Monoclinic Ag3I2ClBr6 from first principles

This crystal was built from AgIBr2 (C2/m) by replacing 33.3% of the I by Cl in an ordered pattern.

Our DFT code relaxed the cell in r2SCAN, with our DFT code's soft PAW datasets, plane waves to 500 eV, Gaussian smearing of 0.02 eV. A copy was also relaxed with the hybrid HSE06 (our DFT code) and PBEsol (our DFT code).

Computing times, on virtual CPUs of a shared AMD EPYC server
Method | k-points | One run
r2SCAN (our DFT code) | 4×4×3 | 62 s on 1 CPU
r2SCAN (VASP) | 4×4×3 | not given
PBEsol (our DFT code) | 4×4×3 | 37 s on 1 CPU
r2SCAN+D3(BJ) (VASP) | 4×4×3 | not given
TASK (VASP) | 4×4×3 | not given
HSE06 (our DFT code) | 4×4×3 | 55 s on 4 CPUs
HISS+SOC (our DFT code) | 2×2×2 | 87 s on 4 CPUs
One run is the wall time to compute the 12-atom cell from scratch, at fixed geometry with those k-points, plus any analysis of its bands, orbitals and charges, which differs between methods.

Spin-orbit coupling is left out of the properties listed below, though the crystal holds I. The formation energy's elemental references include the Br2 molecule and the I2 molecule.

{"space_group": "C2/m (No. 12)", "abc_angstrom": [7.505, 12.464, 7.902], "angles": [90, 94.01, 90], "sites": [["Br", "4i", 0.3557, 0, 0.2071], ["Br", "8j", 0.342, 0.3338, 0.1784], ["Ag", "2a", 0, 0, 0], ["Ag", "4g", 0, 0.3411, 0], ["Cl", "2d", 0, 0.5, 0.5], ["I", "4h", 0, 0.1683, 0.5]]}

Ag has 6 Br at 2.81 to 3.03 Å.

At 0 K, PBEsol finds no imaginary vibration at the zone centre. Its r2SCAN energy of mixing from AgIBr2 and AgClBr2 in the C2/m structure is +4 meV/atom.

Property | r2SCAN | HSE06 | PBEsol
Band gap (eV) | 0.60 | 1.39 | 0.23
Formation energy (eV/atom) | −0.373 | −0.298 | −0.324
Volume per atom (Å³) | 30.72 | 33.13 | 29.03
Bulk modulus (GPa) | n/a | n/a | 22
Harmonic-mean electron mass (m_e) | 0.488 | n/a | n/a
Harmonic-mean hole mass (m_e) | 1.11 | n/a | n/a

In r2SCAN the gap is indirect; the valence edge is mainly Br p and I p. The tight-binding model GFN1-xTB has no result, as it relaxes the crystal to another structure.